Relaxed structures: In3GaAl3N7

In In3GaAl3N7, one N atom in 21 (site 3 of 7) was replaced by C or S. All runs used one cell of 42 atoms, in which the atoms and the lattice relaxed.

C substituting for N (site 3 of 7) in In3GaAl3N7 (R3m), 1 in 21, spin-polarized, relaxed in r2SCAN:
42
Lattice="0 -5.691 -0.0008 -4.9251 -2.8455 -0.0004 0 1.8944 -19.099" pbc="T T T"
Al -4.924 -6.642 -19.007
Al -3.283 -3.797 -19.007
Al -1.643 -0.951 -19.006
N -3.283 -5.693 -18.443
N -1.641 -2.848 -18.445
N 0 -0.003 -18.445
In -3.283 -5.692 -16.265
In -1.641 -2.848 -16.266
In -0.001 -0.003 -16.265
N -1.641 -4.744 -15.379
N -3.283 -1.899 -15.383
N 0 -1.899 -15.378
Ga -3.283 -1.899 -13.454
Ga -1.642 -4.744 -13.448
Ga 0 -1.899 -13.448
N -4.922 -6.642 -12.836
N -3.283 -3.792 -12.836
N -1.645 -0.951 -12.835
Al -4.92 -6.643 -10.941
Al -3.283 -3.79 -10.941
Al -1.647 -0.952 -10.94
N -3.283 -5.675 -10.383
N -1.628 -2.855 -10.383
N -0.014 -0.009 -10.383
Al -3.283 -5.671 -8.473
Al -1.624 -2.86 -8.474
Al -0.018 -0.015 -8.474
N -1.64 -4.743 -7.902
C -3.283 -1.895 -7.874
N -0.002 -1.898 -7.902
In -1.642 -4.743 -5.739
In -3.283 -1.897 -5.74
In 0 -1.898 -5.739
N -3.283 -3.805 -4.784
N -0.009 -3.789 -4.783
N -1.632 -0.944 -4.783
In -3.283 -3.799 -2.669
In -0.003 -3.793 -2.668
In -1.638 -0.947 -2.668
N -3.283 -5.695 -1.763
N -4.922 -2.844 -1.763
N -1.645 -2.844 -1.763

C substituting for N (site 3 of 7) in In3GaAl3N7 (R3m), 1 in 21, spin-polarized, relaxed in PBEsol:
42
Lattice="0 -5.6873 -0.0004 -4.9248 -2.8436 -0.0002 0 1.8945 -19.0648" pbc="T T T"
Al -4.924 -6.636 -18.969
Al -3.283 -3.793 -18.969
Al -1.642 -0.949 -18.969
N -3.283 -5.688 -18.41
N -1.641 -2.845 -18.412
N 0 -0.001 -18.412
In -3.283 -5.687 -16.237
In -1.641 -2.845 -16.239
In -0.001 -0.002 -16.239
N -1.641 -4.74 -15.355
N -3.283 -1.897 -15.36
N 0 -1.897 -15.354
Ga -1.642 -4.74 -13.421
Ga -3.283 -1.897 -13.428
Ga 0 -1.896 -13.421
N -4.922 -6.638 -12.817
N -3.283 -3.789 -12.816
N -1.645 -0.95 -12.816
Al -4.919 -6.639 -10.913
Al -3.283 -3.786 -10.913
Al -1.647 -0.952 -10.913
N -3.283 -5.671 -10.365
N -1.627 -2.853 -10.365
N -0.014 -0.009 -10.365
Al -3.283 -5.67 -8.448
Al -1.626 -2.854 -8.448
Al -0.016 -0.01 -8.448
N -1.642 -4.74 -7.882
C -3.283 -1.897 -7.86
N 0 -1.897 -7.882
In -1.642 -4.74 -5.73
In -3.283 -1.896 -5.734
In 0 -1.896 -5.73
N -3.283 -3.801 -4.777
N -0.008 -3.787 -4.776
N -1.633 -0.944 -4.776
In -3.283 -3.796 -2.668
In -0.003 -3.79 -2.667
In -1.638 -0.946 -2.667
N -3.283 -5.691 -1.766
N -4.921 -2.842 -1.766
N -1.645 -2.842 -1.766

C substituting for N (site 3 of 7) in In3GaAl3N7 (R3m), 1 in 21, spin-polarized, relaxed in r2SCAN+D4:
42
Lattice="0 -5.6772 -0.0022 -4.9079 -2.8386 -0.0011 0 1.885 -19.05" pbc="T T T"
Al -4.907 -6.63 -18.959
Al -3.272 -3.793 -18.958
Al -1.637 -0.953 -18.957
N -3.272 -5.683 -18.396
N -1.636 -2.845 -18.398
N 0 -0.007 -18.397
In -3.272 -5.683 -16.225
In -1.635 -2.846 -16.225
In -0.001 -0.007 -16.224
N -1.636 -4.735 -15.339
N -3.272 -1.897 -15.343
N 0 -1.897 -15.338
Ga -1.636 -4.736 -13.413
Ga -3.272 -1.898 -13.419
Ga 0 -1.898 -13.412
N -4.905 -6.63 -12.805
N -3.272 -3.786 -12.804
N -1.639 -0.952 -12.803
Al -4.902 -6.631 -10.914
Al -3.272 -3.784 -10.914
Al -1.642 -0.953 -10.912
N -3.272 -5.664 -10.36
N -1.623 -2.851 -10.359
N -0.013 -0.012 -10.358
Al -3.272 -5.66 -8.454
Al -1.618 -2.858 -8.454
Al -0.018 -0.019 -8.453
N -1.633 -4.734 -7.885
C -3.272 -1.891 -7.856
N -0.003 -1.895 -7.884
In -1.636 -4.734 -5.729
In -3.272 -1.894 -5.726
In 0 -1.895 -5.728
N -3.272 -3.797 -4.773
N -0.01 -3.781 -4.772
N -1.626 -0.943 -4.771
In -3.272 -3.79 -2.664
In -0.003 -3.784 -2.663
In -1.633 -0.946 -2.662
N -3.272 -5.681 -1.759
N -4.904 -2.837 -1.758
N -1.639 -2.837 -1.758

S substituting for N (site 3 of 7) in In3GaAl3N7 (R3m), 1 in 21, relaxed in r2SCAN:
42
Lattice="0 -5.75 -0.0003 -4.9792 -2.875 -0.0001 0 1.9157 -19.3262" pbc="T T T"
Al -4.975 -6.707 -19.197
Al -3.319 -3.839 -19.196
Al -1.664 -0.957 -19.196
N -3.319 -5.75 -18.637
N -1.659 -2.876 -18.647
N 0 -0.001 -18.647
In -3.319 -5.749 -16.459
In -1.658 -2.877 -16.465
In -0.001 -0.002 -16.465
N -1.658 -4.792 -15.587
N -3.319 -1.919 -15.596
N -0.001 -1.917 -15.587
Ga -1.659 -4.792 -13.683
Ga -3.319 -1.918 -13.694
Ga -0.001 -1.917 -13.683
N -4.974 -6.712 -13.039
N -3.319 -3.828 -13.039
N -1.665 -0.962 -13.039
Al -4.969 -6.714 -11.18
Al -3.319 -3.823 -11.18
Al -1.67 -0.964 -11.18
N -3.319 -5.729 -10.563
N -1.641 -2.886 -10.563
N -0.019 -0.011 -10.563
Al -3.319 -5.48 -8.704
Al -1.425 -3.011 -8.703
Al -0.234 -0.136 -8.703
N -1.66 -4.792 -8.079
N 0 -1.917 -8.079
S -3.319 -1.917 -7.89
In -1.66 -4.792 -5.731
In 0 -1.917 -5.731
In -3.319 -1.917 -5.317
N -3.319 -3.915 -4.778
N -0.07 -3.793 -4.778
N -1.589 -0.918 -4.778
In -3.319 -3.858 -2.598
In -0.021 -3.821 -2.598
In -1.639 -0.946 -2.598
N -3.319 -5.766 -1.73
N -4.965 -2.867 -1.73
N -1.674 -2.867 -1.73

S substituting for N (site 3 of 7) in In3GaAl3N7 (R3m), 1 in 21, relaxed in PBEsol:
42
Lattice="0 -5.7475 0.0011 -4.9788 -2.8737 0.0006 0 1.9196 -19.274" pbc="T T T"
Al -4.975 -6.7 -19.143
Al -3.319 -3.833 -19.143
Al -1.663 -0.953 -19.144
N -3.319 -5.744 -18.588
N -1.659 -2.871 -18.598
N 0 0.003 -18.599
In -3.319 -5.743 -16.417
In -1.658 -2.872 -16.424
In -0.002 0.002 -16.424
N -1.658 -4.786 -15.55
N -3.319 -1.914 -15.56
N -0.001 -1.912 -15.551
Ga -3.319 -1.913 -13.655
Ga -1.659 -4.786 -13.644
Ga -0.001 -1.912 -13.644
N -4.973 -6.705 -13.006
N -3.319 -3.823 -13.007
N -1.665 -0.958 -13.007
Al -4.968 -6.708 -11.139
Al -3.319 -3.816 -11.14
Al -1.671 -0.961 -11.14
N -3.319 -5.724 -10.53
N -1.641 -2.881 -10.531
N -0.019 -0.007 -10.532
Al -3.319 -5.469 -8.666
Al -1.423 -3.007 -8.667
Al -0.237 -0.133 -8.667
N -1.659 -4.785 -8.031
N -0.001 -1.912 -8.032
S -3.319 -1.912 -7.865
In -1.66 -4.79 -5.714
In 0 -1.917 -5.715
In -3.319 -1.916 -5.31
N -3.319 -3.913 -4.768
N -0.07 -3.792 -4.768
N -1.589 -0.918 -4.768
In -3.319 -3.857 -2.598
In -0.021 -3.821 -2.597
In -1.639 -0.947 -2.598
N -3.319 -5.765 -1.735
N -4.964 -2.867 -1.735
N -1.674 -2.867 -1.735

S substituting for N (site 3 of 7) in In3GaAl3N7 (R3m), 1 in 21, relaxed in r2SCAN+D4:
42
Lattice="0 -5.7328 -0.0003 -4.9643 -2.8664 -0.0002 0 1.9098 -19.2754" pbc="T T T"
Al -4.96 -6.687 -19.146
Al -3.31 -3.827 -19.145
Al -1.659 -0.954 -19.145
N -3.31 -5.733 -18.588
N -1.654 -2.868 -18.598
N 0 -0.001 -18.597
In -3.31 -5.732 -16.417
In -1.653 -2.868 -16.423
In -0.002 -0.002 -16.423
N -3.31 -1.913 -15.554
N -1.653 -4.777 -15.545
N -0.001 -1.911 -15.545
Ga -3.31 -1.912 -13.657
Ga -1.654 -4.778 -13.646
Ga -0.001 -1.911 -13.646
N -4.959 -6.692 -13.004
N -3.31 -3.817 -13.004
N -1.66 -0.959 -13.004
Al -4.954 -6.695 -11.15
Al -3.31 -3.811 -11.15
Al -1.665 -0.962 -11.149
N -3.31 -5.713 -10.535
N -1.637 -2.877 -10.535
N -0.018 -0.011 -10.535
Al -3.31 -5.464 -8.68
Al -1.422 -3.002 -8.68
Al -0.233 -0.135 -8.68
N -1.655 -4.778 -8.057
N 0 -1.911 -8.057
S -3.31 -1.911 -7.869
In -1.655 -4.778 -5.721
In 0 -1.911 -5.72
In -3.31 -1.911 -5.304
N -3.31 -3.905 -4.766
N -0.072 -3.781 -4.766
N -1.583 -0.914 -4.766
In -3.31 -3.847 -2.594
In -0.021 -3.81 -2.593
In -1.634 -0.943 -2.593
N -3.31 -5.749 -1.726
N -4.95 -2.858 -1.726
N -1.669 -2.858 -1.726
